Relaxed structures: Ta3Au2

One point defect at a time was put into Ta3Au2: Ta vacancy (next to 2 Au and 12 Ta); Au vacancy. The perfect cell has 25 atoms. Its lattice was held, and the atoms relaxed.

A neutral Ta vacancy (next to 2 Au and 12 Ta) in Ta3Au2 (I4/mmm), 25-atom cell, relaxed in r2SCAN:
{"group": "I4/m", "cell": {"a": 7.558, "c": 15.364}, "sites": [["Au", "4e", 0, 0, 0.1951], ["Au", "16i", 0.0968, 0.3004, 0.3015], ["Ta", "4e", 0, 0, 0.3981], ["Ta", "8h", 0.0984, 0.2999, 0.5], ["Ta", "16i", 0.0981, 0.2931, 0.0982]]}

A neutral Ta vacancy (next to 2 Au and 12 Ta) in Ta3Au2 (I4/mmm), 25-atom cell, relaxed in PBEsol:
{"group": "I4/m", "cell": {"a": 7.525, "c": 15.212}, "sites": [["Au", "4e", 0, 0, 0.1965], ["Au", "16i", 0.0971, 0.3009, 0.3011], ["Ta", "4e", 0, 0, 0.3983], ["Ta", "8h", 0.0979, 0.3001, 0.5], ["Ta", "16i", 0.0983, 0.2929, 0.0984]]}

A neutral Ta vacancy (next to 2 Au and 12 Ta) in Ta3Au2 (I4/mmm), 25-atom cell, relaxed in r2SCAN+SOC:
{"group": "I4/m", "cell": {"a": 7.552, "c": 15.331}, "sites": [["Au", "4e", 0, 0, 0.1956], ["Au", "16i", 0.0969, 0.3006, 0.3013], ["Ta", "4e", 0, 0, 0.3973], ["Ta", "8h", 0.0981, 0.2999, 0.5], ["Ta", "16i", 0.098, 0.2928, 0.0989]]}

A neutral Au vacancy in Ta3Au2 (I4/mmm), 25-atom cell, relaxed in r2SCAN:
{"group": "I4", "cell": {"a": 7.558, "c": 15.364}, "sites": [["Au", "2a", 0, 0, 0.0001], ["Au", "8c", 0.0974, 0.2875, 0.4986], ["Au", "8c", 0.1018, 0.304, 0.8993], ["Ta", "2a", 0, 0, 0.1993], ["Ta", "2a", 0, 0, 0.6034], ["Ta", "2a", 0, 0, 0.8024], ["Ta", "8c", 0.0983, 0.3011, 0.7008], ["Ta", "8c", 0.0985, 0.2889, 0.303], ["Ta", "8c", 0.0996, 0.3031, 0.0971]]}

A neutral Au vacancy in Ta3Au2 (I4/mmm), 25-atom cell, relaxed in PBEsol:
{"group": "I4", "cell": {"a": 7.525, "c": 15.212}, "sites": [["Au", "2a", 0, 0, 0.5995], ["Au", "8c", 0.0979, 0.2861, 0.0981], ["Au", "8c", 0.0998, 0.3047, 0.4998], ["Ta", "2a", 0, 0, 0.2033], ["Ta", "2a", 0, 0, 0.4027], ["Ta", "2a", 0, 0, 0.799], ["Ta", "8c", 0.0983, 0.3012, 0.301], ["Ta", "8c", 0.0986, 0.2884, 0.903], ["Ta", "8c", 0.0991, 0.3034, 0.6971]]}

A neutral Au vacancy in Ta3Au2 (I4/mmm), 25-atom cell, relaxed in r2SCAN+SOC:
{"group": "I4", "cell": {"a": 7.552, "c": 15.331}, "sites": [["Au", "2a", 0, 0, 0.5998], ["Au", "8c", 0.0972, 0.2879, 0.0985], ["Au", "8c", 0.1026, 0.3042, 0.4996], ["Ta", "2a", 0, 0, 0.2025], ["Ta", "2a", 0, 0, 0.4033], ["Ta", "2a", 0, 0, 0.7993], ["Ta", "8c", 0.0982, 0.3011, 0.3008], ["Ta", "8c", 0.0985, 0.2894, 0.9037], ["Ta", "8c", 0.0998, 0.3027, 0.6963]]}
